Relaxed structures: Ba2PbTiO6

One point defect at a time was put into Ba2PbTiO6: O vacancy; Pb-on-Ba antisite. The perfect cell has 30 atoms. Its lattice was held, and the atoms relaxed.

Ba2PbTiO6 (Fm-3m), relaxed in PBE (VASP):
{"group": "Fm-3m", "cell": {"a": 8.348}, "sites": [["Ba", "8c", 0.25, 0.25, 0.25], ["O", "24e", 0, 0, 0.2623], ["Pb", "4a", 0, 0, 0], ["Ti", "4b", 0, 0, 0.5]]}

Ba2PbTiO6 (Fm-3m), relaxed in vdW-DF-cx (SIESTA):
{"group": "Fm-3m", "cell": {"a": 8.303}, "sites": [["Ba", "8c", 0.25, 0.25, 0.25], ["O", "24e", 0, 0, 0.2636], ["Pb", "4a", 0, 0, 0], ["Ti", "4b", 0, 0, 0.5]]}

A neutral O vacancy in Ba2PbTiO6 (Fm-3m), 30-atom cell, relaxed in PBE (VASP):
29
Lattice="2.9514 2.9514 -4.1739 2.9514 2.9514 4.1739 11.8055 -5.9028 0" pbc="T T T"
Pb 14.69 -2.885 -3.873
O 6.058 -0.155 -1.965
O 11.831 -0.026 -1.927
Ba 11.657 -2.803 -1.786
Ba 8.842 0.012 -1.786
Ba 5.818 3.036 -1.786
O 3.02 2.883 -1.683
O 10.264 -4.361 0.301
Ti 8.832 -2.929 0.301
Ti 14.629 -2.824 0.301
O 4.456 -1.757 0.301
O 10.256 -1.601 0.301
O 13.364 -1.559 0.301
O 7.43 -1.527 0.301
Pb 5.941 -0.039 0.301
Pb 11.477 0.329 0.301
O 4.483 1.42 0.301
O 7.66 1.447 0.301
O 1.618 1.481 0.301
O 13.406 1.55 0.301
Ti 8.733 3.073 0.301
O 4.422 4.285 0.301
O 7.45 4.355 0.301
O 3.02 2.883 2.284
Ba 11.657 -2.803 2.387
Ba 8.842 0.012 2.387
Ba 5.818 3.036 2.387
O 11.831 -0.026 2.528
O 6.058 -0.155 2.566

A neutral O vacancy in Ba2PbTiO6 (Fm-3m), 30-atom cell, relaxed in vdW-DF-cx (SIESTA):
29
Lattice="2.9357 2.9357 -4.1516 2.9357 2.9357 4.1516 11.7426 -5.8713 0" pbc="T T T"
Pb 14.61 -2.867 -3.853
O 6.022 -0.151 -1.956
O 11.765 -0.023 -1.918
Ba 11.613 -2.806 -1.777
Ba 8.813 -0.006 -1.777
Ba 5.804 3.003 -1.777
O 3.002 2.869 -1.664
O 10.193 -4.321 0.299
Ti 8.782 -2.91 0.299
Ti 14.55 -2.807 0.299
O 4.428 -1.746 0.299
O 10.197 -1.591 0.299
O 7.397 -1.526 0.299
O 13.282 -1.54 0.299
Pb 5.897 -0.026 0.299
Pb 11.399 0.343 0.299
O 4.424 1.447 0.299
O 7.617 1.444 0.299
O 1.615 1.481 0.299
O 13.333 1.545 0.299
Ti 8.693 3.049 0.299
O 4.39 4.257 0.299
O 7.415 4.327 0.299
O 3.002 2.869 2.262
Ba 11.613 -2.806 2.375
Ba 8.813 -0.006 2.375
Ba 5.804 3.003 2.375
O 11.765 -0.023 2.516
O 6.022 -0.151 2.554

A neutral Pb-on-Ba antisite in Ba2PbTiO6 (Fm-3m), 30-atom cell, relaxed in PBE (VASP):
30
Lattice="2.9514 2.9514 -4.1739 2.9514 2.9514 4.1739 11.8055 -5.9028 0" pbc="T T T"
Pb 14.747 -2.939 -3.862
O 5.887 0.087 -1.919
Ba 11.801 -2.911 -1.781
O 11.593 -0.071 -1.832
Pb 9.127 0.295 -1.775
Ba 5.921 2.968 -1.769
O 2.976 2.917 -1.675
O 4.311 -1.554 0.132
O 10.146 1.458 0.225
O 13.379 1.491 0.197
O 7.446 4.366 0.211
O 13.338 -4.349 0.312
Ti 8.882 -2.929 0.281
Ti 14.738 -2.948 0.312
O 13.32 -1.561 0.267
O 16.147 -1.54 0.312
Pb 5.916 0.02 0.276
Pb 11.804 0.035 0.347
Ti 8.855 3.001 0.342
O 10.247 -4.338 0.413
O 7.339 -1.638 0.399
O 4.32 1.536 0.357
O 7.372 1.595 0.427
O 10.229 -1.57 0.492
O 14.701 -2.905 2.298
Ba 11.806 -2.956 2.412
Ba 8.87 0.038 2.399
Ba 5.876 2.974 2.386
O 5.81 -0.191 2.455
O 11.871 0.006 2.543

A neutral Pb-on-Ba antisite in Ba2PbTiO6 (Fm-3m), 30-atom cell, relaxed in vdW-DF-cx (SIESTA):
30
Lattice="2.9357 2.9357 -4.1516 2.9357 2.9357 4.1516 11.7426 -5.8713 0" pbc="T T T"
Pb 14.669 -2.923 -3.841
O 5.866 0.096 -1.915
Ba 11.736 -2.903 -1.764
O 11.535 -0.065 -1.84
Pb 9.022 0.236 -1.766
Ba 5.882 2.95 -1.767
O 2.967 2.898 -1.654
O 4.292 -1.549 0.138
O 10.089 1.463 0.23
O 13.316 1.503 0.195
O 7.416 4.34 0.206
O 13.276 -4.316 0.31
Ti 8.824 -2.914 0.294
Ti 14.663 -2.93 0.31
O 13.26 -1.553 0.257
O 16.054 -1.538 0.31
Pb 5.884 0.018 0.275
Pb 11.739 0.034 0.345
Ti 8.807 2.974 0.327
O 10.19 -4.305 0.414
O 7.313 -1.632 0.391
O 4.296 1.539 0.364
O 7.353 1.595 0.426
O 10.172 -1.558 0.482
O 14.619 -2.882 2.275
Ba 11.745 -2.939 2.399
Ba 8.806 0.021 2.386
Ba 5.847 2.96 2.373
O 5.784 -0.186 2.46
O 11.817 0.017 2.535
